Th2Sn (I4/mcm)

Th2Sn was built from Th2Ge (I4/mcm) by replacing Ge by Sn.

Our DFT code relaxed the cell in r2SCAN, with our DFT code's soft PAW datasets, plane waves to 500 eV, Gaussian smearing of 0.1 eV. That geometry also served for optB88-vdW (VASP). A copy was also relaxed with PBEsol (our DFT code) and the machine-learned potential PET-MAD-S 1.6.

Computing times, on virtual CPUs of a shared Intel Xeon (Granite Rapids) server
Method | k-points | One run
r2SCAN (our DFT code) | 8×8×8 | 3 min on 1 CPU
PBEsol (our DFT code) | 8×8×8 | 97 s on 1 CPU
optB88-vdW (VASP) | 8×8×8 | not given
r2SCAN+SOC (our DFT code) | 8×8×8 | 2.1 min on 6 CPUs
PET-MAD-S 1.6 | n/a | under 1 s on 1 CPU
One run is the wall time to compute the 6-atom cell from scratch, at fixed geometry with those k-points, plus any analysis of its bands, orbitals and charges, which differs between methods.

The density of states is a broadened average over interpolated bands, and can be 20% or more from the value at the Fermi level itself.

The crystal is tetragonal (I4/mcm). Its primitive cell in JSON:
{"lattice_angstrom": [[-3.8637, 3.8637, 3.1487], [3.8637, -3.8637, 3.1487], [3.8637, 3.8637, -3.1487]], "species": ["Sn", "Sn", "Th", "Th", "Th", "Th"], "fractional": [[0.75, 0.75, 0.0], [0.25, 0.25, 0.0], [0.1566, 0.3434, 0.5], [0.3434, 0.8434, 0.1867], [0.8434, 0.6566, 0.5], [0.6566, 0.1566, 0.8133]]}

At 0 K, r2SCAN finds no imaginary vibration at the zone centre.

Property | Method and value
Formation energy (eV/atom) | r2SCAN gives −0.519, PBEsol gives −0.458, PET-MAD-S 1.6 gives −0.541
Volume per atom (Å³) | r2SCAN gives 31.34, PBEsol gives 29.96, PET-MAD-S 1.6 gives 30.46
Bulk modulus (GPa) | PBEsol gives 80, PET-MAD-S 1.6 gives 64
Density of states at E_F (states/eV per atom) | r2SCAN gives 0.68, PBEsol gives 0.82, optB88-vdW gives 0.81
Shear modulus (GPa) | PBEsol gives 38, PET-MAD-S 1.6 gives 26
Debye temperature from elasticity (K) | PBEsol gives 200, PET-MAD-S 1.6 gives 167

It has no band gap in r2SCAN.